Relaxed structures: Ge2N2O

In Ge2N2O, one N atom in 16 was replaced by Se or Br. All runs used one cell of 40 atoms, in which the atoms and the lattice relaxed.

Ge2N2O (Cmc21), relaxed in r2SCAN+SOC:
{"group": "Cmc2_1", "cell": {"a": 9.329, "b": 5.774, "c": 5.124}, "sites": [["Ge", "8b", 0.1751, 0.1542, 0.4964], ["N", "8b", 0.2083, 0.1283, 0.8457], ["O", "4a", 0, 0.2404, 0.4148]]}

Ge2N2O (Cmc21), relaxed in HISS:
{"group": "Cmc2_1", "cell": {"a": 9.322, "b": 5.766, "c": 5.107}, "sites": [["Ge", "8b", 0.1767, 0.1523, 0.4956], ["N", "8b", 0.2139, 0.1256, 0.8417], ["O", "4a", 0, 0.2266, 0.4244]]}

Se substituting for N in Ge2N2O (Cmc21), 1 in 16, relaxed in r2SCAN:
40
Lattice="0.037 5.7658 5.1607 -0.1417 -5.7855 5.1825 9.5163 0.1429 -0.094" pbc="T T T"
N 1.991 -0.718 0.68
N 7.445 -0.603 0.792
Ge 1.44 -1.041 2.4
Ge 3.294 2.003 2.486
Ge 7.79 -0.868 2.571
Ge 6.596 2.085 2.584
O 9.393 -1.632 2.656
O 4.966 1.616 3.007
Se 0.946 1.165 3.13
N 2.695 -2.022 3.301
N 2.932 3.694 3.276
N 6.666 -2.062 3.38
N 7.622 0.777 3.407
N 6.956 3.694 3.389
Ge 1.598 -4.828 5.117
Ge 7.749 -4.801 5.15
Ge 3.017 -1.913 5.107
Ge 3.149 3.796 5.079
Ge 6.454 3.873 5.138
Ge 6.34 -1.911 5.177
Ge 7.793 0.96 5.233
Ge 1.467 0.982 5.381
O -0.089 -4.458 5.525
O 4.673 -1.458 5.523
O 4.781 4.284 5.516
N 2.712 -3.555 5.842
N 1.935 -0.686 5.942
O 9.367 1.428 5.925
N 6.702 2.243 5.95
N 6.745 -3.514 5.973
N 7.422 -0.664 5.974
N 2.689 2.221 5.953
Ge 1.651 -0.857 7.748
Ge 3.076 2.072 7.743
Ge 6.374 2.085 7.74
Ge 7.828 -0.8 7.754
O 4.72 1.617 8.135
O 0.001 -1.339 8.182
N 1.971 0.804 8.488
N 7.417 0.805 8.536

Se substituting for N in Ge2N2O (Cmc21), 1 in 16, relaxed in PBEsol:
40
Lattice="0.0293 5.7778 5.1654 -0.1278 -5.7966 5.1863 9.5134 0.1255 -0.0885" pbc="T T T"
N 1.984 -0.719 0.672
N 7.461 -0.628 0.79
Ge 1.448 -1.043 2.402
Ge 3.28 2.016 2.489
Ge 7.803 -0.888 2.576
Ge 6.568 2.059 2.59
O 9.404 -1.673 2.688
O 4.941 1.542 3.029
Se 0.945 1.179 3.112
N 2.722 -2.018 3.295
N 2.939 3.714 3.273
N 6.663 -2.079 3.381
N 7.659 0.777 3.397
N 6.92 3.684 3.384
Ge 1.603 -4.834 5.12
Ge 3.028 -1.914 5.109
Ge 3.149 3.809 5.084
Ge 6.444 3.865 5.145
Ge 7.758 -4.825 5.16
Ge 6.341 -1.93 5.183
Ge 7.802 0.949 5.236
Ge 1.472 0.987 5.376
O -0.079 -4.442 5.575
O 4.68 -1.44 5.554
O 4.778 4.308 5.553
N 2.728 -3.564 5.842
N 1.928 -0.691 5.939
O 9.371 1.437 5.946
N 6.729 -3.543 5.975
N 7.44 -0.685 5.973
N 2.7 2.226 5.952
N 6.688 2.225 5.95
Ge 3.081 2.076 7.749
Ge 6.372 2.071 7.749
Ge 1.648 -0.856 7.751
Ge 7.83 -0.824 7.761
O 0.005 -1.379 8.208
O 4.719 1.586 8.17
N 1.951 0.816 8.486
N 7.433 0.792 8.542

Se substituting for N in Ge2N2O (Cmc21), 1 in 16, relaxed in r2SCAN+SOC:
40
Lattice="0.0373 5.7659 5.1607 -0.1421 -5.7853 5.1822 9.5156 0.1435 -0.0941" pbc="T T T"
N 1.99 -0.718 0.679
N 7.445 -0.602 0.792
Ge 1.44 -1.041 2.4
Ge 3.294 2.003 2.485
Ge 7.789 -0.867 2.571
Ge 6.596 2.086 2.585
O 9.392 -1.631 2.658
O 4.967 1.617 3.008
Se 0.946 1.165 3.129
N 2.695 -2.022 3.301
N 2.932 3.694 3.276
N 6.666 -2.061 3.38
N 7.622 0.778 3.407
N 6.956 3.694 3.389
Ge 1.598 -4.828 5.116
Ge 7.748 -4.8 5.149
Ge 3.016 -1.914 5.106
Ge 3.149 3.795 5.079
Ge 6.453 3.874 5.138
Ge 6.339 -1.91 5.177
Ge 7.793 0.96 5.232
Ge 1.467 0.982 5.38
O -0.089 -4.458 5.524
O 4.672 -1.458 5.522
O 4.781 4.283 5.517
N 2.711 -3.555 5.841
N 1.935 -0.687 5.942
O 9.367 1.428 5.925
N 6.701 2.244 5.95
N 6.744 -3.513 5.973
N 7.421 -0.663 5.974
N 2.689 2.22 5.953
Ge 1.651 -0.857 7.747
Ge 3.076 2.072 7.743
Ge 6.374 2.087 7.74
Ge 7.827 -0.798 7.754
O 4.72 1.62 8.137
O 0.001 -1.339 8.181
N 1.971 0.804 8.487
N 7.417 0.806 8.536

Br substituting for N in Ge2N2O (Cmc21), 1 in 16, relaxed in r2SCAN:
40
Lattice="0.0388 5.7828 5.1818 -0.2555 -5.7687 5.1662 9.625 0.238 -0.1978" pbc="T T T"
N 2.003 -0.767 0.705
N 7.438 -0.456 0.706
Ge 1.378 -1.166 2.353
Ge 7.743 -0.735 2.475
Ge 6.773 2.316 2.473
O 9.389 -1.446 2.59
Ge 3.57 1.763 2.562
O 5.109 2.674 2.604
Br 0.819 1.14 3.148
N 2.569 -2.113 3.33
N 6.655 -1.949 3.279
N 2.759 3.481 3.345
N 7.461 0.857 3.354
N 7.324 3.784 3.427
Ge 7.78 -4.684 5.034
Ge 6.501 4.008 5.041
Ge 1.564 -4.844 5.125
Ge 2.973 -1.982 5.134
Ge 6.314 -1.789 5.077
Ge 7.762 1.082 5.15
Ge 3.145 3.753 5.067
O 4.623 -1.379 5.326
Ge 1.419 0.961 5.448
O 4.791 4.335 5.391
O -0.146 -4.527 5.517
O 9.395 1.53 5.755
N 2.67 -3.609 5.882
N 6.873 -3.346 5.861
N 1.888 -0.718 5.938
N 7.359 -0.519 5.906
N 6.72 2.384 5.884
N 2.646 2.197 5.988
Ge 7.863 -0.641 7.667
Ge 6.371 2.216 7.666
Ge 1.611 -0.932 7.757
Ge 3.05 2.025 7.778
O -0.078 -1.254 8.107
O 4.738 1.695 8.097
N 7.449 0.96 8.444
N 1.984 0.731 8.517

Br substituting for N in Ge2N2O (Cmc21), 1 in 16, relaxed in PBEsol:
40
Lattice="0.0372 5.7857 5.1794 -0.2447 -5.7738 5.1661 9.6461 0.2273 -0.1887" pbc="T T T"
N 2.002 -0.76 0.691
N 7.47 -0.479 0.706
Ge 1.391 -1.154 2.351
Ge 7.781 -0.758 2.477
Ge 6.774 2.293 2.481
O 9.428 -1.48 2.619
Ge 3.548 1.745 2.568
O 5.109 2.643 2.71
Br 0.805 1.154 3.126
N 2.606 -2.1 3.316
N 6.67 -1.963 3.278
N 2.761 3.48 3.332
N 7.498 0.839 3.352
N 7.343 3.766 3.426
Ge 7.806 -4.7 5.041
Ge 6.509 3.996 5.038
Ge 1.569 -4.838 5.119
Ge 2.992 -1.979 5.129
Ge 6.331 -1.799 5.079
Ge 7.795 1.074 5.149
Ge 3.161 3.765 5.056
O 4.643 -1.361 5.362
Ge 1.428 0.971 5.429
O 4.803 4.364 5.417
O -0.142 -4.501 5.555
O 9.424 1.542 5.772
N 2.694 -3.612 5.875
N 6.856 -3.375 5.859
N 1.889 -0.718 5.923
N 7.401 -0.539 5.901
N 6.727 2.366 5.88
N 2.67 2.2 5.974
Ge 1.617 -0.931 7.747
Ge 7.896 -0.661 7.668
Ge 6.386 2.198 7.668
Ge 3.068 2.028 7.769
O -0.068 -1.292 8.127
O 4.753 1.665 8.124
N 7.484 0.948 8.441
N 1.977 0.741 8.502

Br substituting for N in Ge2N2O (Cmc21), 1 in 16, relaxed in r2SCAN+SOC:
40
Lattice="0.0389 5.7829 5.1817 -0.2557 -5.7687 5.1659 9.6242 0.2383 -0.1978" pbc="T T T"
N 2.002 -0.768 0.705
N 7.437 -0.455 0.706
Ge 1.378 -1.166 2.353
Ge 7.742 -0.734 2.474
Ge 6.773 2.317 2.473
O 9.388 -1.445 2.589
Ge 3.569 1.763 2.561
O 5.108 2.671 2.606
Br 0.819 1.14 3.148
N 2.568 -2.114 3.33
N 6.655 -1.948 3.278
N 2.759 3.481 3.345
N 7.461 0.858 3.354
N 7.322 3.786 3.426
Ge 7.779 -4.683 5.033
Ge 6.501 4.008 5.041
Ge 1.564 -4.845 5.125
Ge 2.972 -1.983 5.133
Ge 6.313 -1.788 5.076
Ge 7.761 1.083 5.15
Ge 3.145 3.753 5.067
O 4.622 -1.38 5.325
Ge 1.419 0.961 5.448
O 4.79 4.335 5.391
O -0.146 -4.528 5.516
O 9.394 1.53 5.755
N 2.669 -3.609 5.882
N 6.873 -3.345 5.861
N 1.887 -0.719 5.938
N 7.357 -0.518 5.906
N 6.719 2.385 5.884
N 2.647 2.196 5.988
Ge 7.862 -0.639 7.667
Ge 6.371 2.217 7.666
Ge 1.611 -0.932 7.757
Ge 3.05 2.024 7.777
O -0.079 -1.254 8.107
O 4.738 1.697 8.098
N 7.449 0.962 8.443
N 1.985 0.73 8.517

Br substituting for N in Ge2N2O (Cmc21), 1 in 16, relaxed in HISS:
40
Lattice="0.0392 5.7593 5.1546 -0.2473 -5.7483 5.1424 9.5815 0.2318 -0.1897" pbc="T T T"
N 2.035 -0.762 0.729
N 7.365 -0.437 0.719
Ge 1.387 -1.158 2.347
O 9.344 -1.394 2.52
Ge 7.702 -0.718 2.468
Ge 6.757 2.314 2.469
O 5.094 2.617 2.531
Ge 3.536 1.779 2.55
Br 0.829 1.105 3.156
N 2.514 -2.128 3.341
N 6.669 -1.946 3.285
N 7.435 0.864 3.348
N 2.737 3.475 3.34
N 7.265 3.784 3.411
Ge 7.741 -4.672 5.023
Ge 6.485 3.986 5.032
Ge 1.574 -4.845 5.114
Ge 2.953 -1.985 5.119
Ge 6.305 -1.791 5.063
Ge 7.723 1.071 5.134
Ge 3.123 3.724 5.052
O 4.611 -1.45 5.255
O 4.774 4.243 5.333
Ge 1.427 0.943 5.427
O -0.137 -4.599 5.47
O 9.361 1.462 5.706
N 2.625 -3.587 5.87
N 6.902 -3.314 5.855
N 1.928 -0.702 5.933
N 7.29 -0.502 5.9
N 6.74 2.389 5.879
N 2.601 2.196 5.979
Ge 7.815 -0.631 7.639
Ge 6.362 2.218 7.639
Ge 1.613 -0.926 7.729
Ge 3.026 2.018 7.748
O -0.082 -1.203 8.02
O 4.717 1.753 8.012
N 7.392 0.948 8.425
N 2.011 0.711 8.498
